Crystal record: Co5Al4Ge (P4/mmm)

The starting structure is a calculated one from the Alexandria database (agm006110590).

Method
We optimised the atoms and lattice with plane-wave PBEsol in VASP, keeping the symmetry. We then ran r2SCAN (VASP) on the result.

Computing times, on virtual CPUs of a shared Intel Xeon server
Method | k-points | One run
PBEsol (VASP) | 12×12×3 | 3.6 min on 4 CPUs
r2SCAN (VASP) | 12×12×3 | 20 min on 4 CPUs
One run is the wall time to compute the 10-atom cell from scratch, at fixed geometry with those k-points, plus any analysis of its bands, orbitals and charges, which differs between methods.

The density of states is a broadened average over interpolated bands, and can be 20% or more from the value at the Fermi level itself. The spins were started parallel.

Structure
The crystal is tetragonal (P4/mmm). Its primitive cell in POSCAR format:
Co5Al4Ge
1.0
2.8328 0 0
0 2.8328 0
0 0 14.1609
Al Co Ge
4 5 1
Direct
0.5 0.5 0.0997
0.5 0.5 0.9003
0.5 0.5 0.2982
0.5 0.5 0.7018
0 0 0
0 0 0.1996
0 0 0.8004
0 0 0.4032
0 0 0.5968
0.5 0.5 0.5

Properties
Method | Formation energy (eV/atom) | Spin moment per atom (μB) | Volume per atom (Å³) | Density of states within 0.4 eV of E_F (states/eV per atom)
PBEsol | −0.533 | 0.12 | 11.36 | 0.54
r2SCAN | n/a | 0.17 | n/a | 0.35

It has no band gap in PBEsol, and the states at the Fermi level are mainly Co d.